Relaxed structures: PbSc2B2O7

A uniaxial stress strained PbSc2B2O7 along [0001]. Positive strain is tensile. Indices refer to the conventional cell of the ordered crystal (R32). The atoms and the rest of the lattice relaxed, so that the only stress is the imposed one.

PbSc2B2O7 (R32), -2% uniaxial strain along [0001], relaxed in r2SCAN (VASP):
{"group": "R32", "cell": {"a": 5.209, "c": 25.628}, "sites": [["B", "6c", 0, 0, 0.2715], ["O", "3b", 0, 0, 0.5], ["O", "18f", 0.0311, 0.7525, 0.2722], ["Pb", "3a", 0, 0, 0], ["Sc", "6c", 0, 0, 0.4265]]}

PbSc2B2O7 (R32), -2% uniaxial strain along [0001], relaxed in PBE (Quantum ESPRESSO):
{"group": "R32", "cell": {"a": 5.243, "c": 25.724}, "sites": [["B", "6c", 0, 0, 0.2706], ["O", "3b", 0, 0, 0.5], ["O", "18f", 0.0317, 0.7532, 0.2714], ["Pb", "3a", 0, 0, 0], ["Sc", "6c", 0, 0, 0.4268]]}

PbSc2B2O7 (R32), -1% uniaxial strain along [0001], relaxed in r2SCAN (VASP):
{"group": "R32", "cell": {"a": 5.191, "c": 25.889}, "sites": [["B", "6c", 0, 0, 0.2715], ["O", "3b", 0, 0, 0.5], ["O", "18f", 0.0305, 0.7513, 0.2721], ["Pb", "3a", 0, 0, 0], ["Sc", "6c", 0, 0, 0.427]]}

PbSc2B2O7 (R32), -1% uniaxial strain along [0001], relaxed in PBE (Quantum ESPRESSO):
{"group": "R32", "cell": {"a": 5.226, "c": 25.986}, "sites": [["B", "6c", 0, 0, 0.2706], ["O", "3b", 0, 0, 0.5], ["O", "18f", 0.0312, 0.752, 0.2713], ["Pb", "3a", 0, 0, 0], ["Sc", "6c", 0, 0, 0.4273]]}

PbSc2B2O7 (R32), +1% uniaxial strain along [0001], relaxed in r2SCAN (VASP):
{"group": "R32", "cell": {"a": 5.154, "c": 26.412}, "sites": [["B", "6c", 0, 0, 0.2712], ["O", "3b", 0, 0, 0.5], ["O", "18f", 0.0291, 0.7485, 0.2718], ["Pb", "3a", 0, 0, 0], ["Sc", "6c", 0, 0, 0.4281]]}

PbSc2B2O7 (R32), +1% uniaxial strain along [0001], relaxed in PBE (Quantum ESPRESSO):
{"group": "R32", "cell": {"a": 5.191, "c": 26.511}, "sites": [["B", "6c", 0, 0, 0.2704], ["O", "3b", 0, 0, 0.5], ["O", "18f", 0.03, 0.7495, 0.271], ["Pb", "3a", 0, 0, 0], ["Sc", "6c", 0, 0, 0.4284]]}

PbSc2B2O7 (R32), +2% uniaxial strain along [0001], relaxed in r2SCAN (VASP):
{"group": "R32", "cell": {"a": 5.136, "c": 26.674}, "sites": [["B", "6c", 0, 0, 0.2711], ["O", "3b", 0, 0, 0.5], ["O", "18f", 0.0282, 0.747, 0.2716], ["Pb", "3a", 0, 0, 0], ["Sc", "6c", 0, 0, 0.4286]]}

PbSc2B2O7 (R32), +2% uniaxial strain along [0001], relaxed in PBE (Quantum ESPRESSO):
{"group": "R32", "cell": {"a": 5.173, "c": 26.774}, "sites": [["B", "6c", 0, 0, 0.2702], ["O", "3b", 0, 0, 0.5], ["O", "18f", 0.0293, 0.7481, 0.2708], ["Pb", "3a", 0, 0, 0], ["Sc", "6c", 0, 0, 0.4289]]}

PbSc2B2O7 (R32), +2% uniaxial strain along [0001], other dimensions held, relaxed in r2SCAN (VASP):
{"group": "R32", "cell": {"a": 5.173, "c": 26.674}, "sites": [["B", "6c", 0, 0, 0.2712], ["O", "3b", 0, 0, 0.5], ["O", "18f", 0.0319, 0.7506, 0.2717], ["Pb", "3a", 0, 0, 0], ["Sc", "6c", 0, 0, 0.4284]]}

PbSc2B2O7 (R32), +2% uniaxial strain along [0001], other dimensions held, relaxed in PBE (Quantum ESPRESSO):
{"group": "R32", "cell": {"a": 5.208, "c": 26.774}, "sites": [["B", "6c", 0, 0, 0.2703], ["O", "3b", 0, 0, 0.5], ["O", "18f", 0.0327, 0.7515, 0.2709], ["Pb", "3a", 0, 0, 0], ["Sc", "6c", 0, 0, 0.4287]]}
